Crystal record: Cd2SnS4 (Cmmm)

Cd2SnS4 was built from Cd2SnO4 (Pbam) by replacing O by S.

Method
Structure relaxed by PBEsol in the program VASP. Also run on that structure: the hybrid HSE06@PBE (GPAW). Relaxed separately: the machine-learned potential MACE-MPA-0.

Computing times, on virtual CPUs of a shared server
Method | k-points | One run
PBEsol (VASP) | 5×3×8 | not given
r2SCAN (VASP) | 5×3×8 | not given
HSE06@PBE (GPAW) | 3×2×5 | 20 min on 8 CPUs
MACE-MPA-0 | n/a | 1 s on 1 CPU
One run is the wall time to compute the 14-atom cell from scratch, at fixed geometry with those k-points, plus any analysis of its bands, orbitals and charges, which differs between methods.

An atom moved by 1.7 Å as the cell relaxed, so its bonds may not be those that it was built with. The cell's proportions changed by 28% as it relaxed. The HSE06@PBE k-mesh misses a band edge, which was reached by a step of 0.39 eV along the PBEsol bands. The formation energy's elemental references include the S8 molecule.

Structure
The crystal is orthorhombic (Cmmm). Its 14-atom cell in extended XYZ format, in Å:
14
Lattice="7.7493 0 0 0 10.7231 0 0 0 3.7327" pbc="T T T"
S 0 8.177 0
S 7.749 2.546 0
S 3.875 7.908 0
S 3.875 2.815 0
S 2.081 5.362 1.866
S 5.669 5.362 1.866
S 1.794 0 1.866
S 5.955 0 1.866
Cd 1.937 2.681 1.866
Cd 5.812 8.042 1.866
Cd 1.937 8.042 1.866
Cd 5.812 2.681 1.866
Sn 0 0 0
Sn 3.875 5.362 0

Cd has 6 S at 2.68 to 2.69 Å; Sn has 6 S at 2.55 to 2.59 Å.

Properties
Band gap (eV): PBEsol gives 0.21, HSE06@PBE gives 1.21
Formation energy (eV/atom): PBEsol gives −0.508, MACE-MPA-0 gives −0.479
Volume per atom (Å³): PBEsol gives 22.16, MACE-MPA-0 gives 23.42
Bulk modulus (GPa): MACE-MPA-0 gives 49

The PBEsol gap is so narrow that the bands may be crossed or inverted.

Stability
At 0 K, local-orbital PBE in the program SIESTA finds no imaginary vibration at the zone centre.